NbFe6Sn6 (P6/mmm)

NbFe6Sn6 was built from NbFe6Ge6 (P6/mmm) by replacing Ge by Sn.

Method
The geometry is from PBEsol (VASP, 500 eV cutoff) under symmetry constraints. Values from the machine-learned potential SevenNet-0 follow a separate relaxation.

Computing times, on virtual CPUs of a shared server
Method | k-points | One run
PBEsol (VASP) | 8×8×4 | 3.7 min on 16 CPUs
SevenNet-0 | n/a | under 1 s on 1 CPU
One run is the wall time to compute the 13-atom cell from scratch, at fixed geometry with those k-points, plus any analysis of its bands, orbitals and charges, which differs between methods.

The density of states is a broadened average over interpolated bands, and can be 20% or more from the value at the Fermi level itself. Bulk NbFe6Sn6 was computed with parallel spins. At its relaxed geometry under PBEsol, one antiparallel start ends about 140 meV per magnetic atom higher, and no other order was tried.

Structure
The crystal is hexagonal, P6/mmm (No. 191), with a = 5.251 Å, c = 8.751 Å. Its sites are Fe 6i (0, 1/2, 0.247); Sn 2e (0, 0, 0.326), 2d (1/3, 2/3, 1/2), 2c (1/3, 2/3, 0); Nb 1a (0, 0, 0).

Stability
At 0 K, SevenNet-0 finds it unstable, with imaginary vibration at the zone centre (down to 49i cm⁻¹).

Properties
Property | Method and value
Formation energy (eV/atom) | PBEsol gives −0.038, SevenNet-0 gives −0.012
Spin moment per atom (μB) | PBEsol gives 1.02
Volume per atom (Å³) | PBEsol gives 16.08, SevenNet-0 gives 16.83
Bulk modulus (GPa) | SevenNet-0 gives 112
Density of states within 0.4 eV of E_F (states/eV per atom) | PBEsol gives 0.81

It has no band gap in PBEsol, and the states at the Fermi level are mainly Fe d.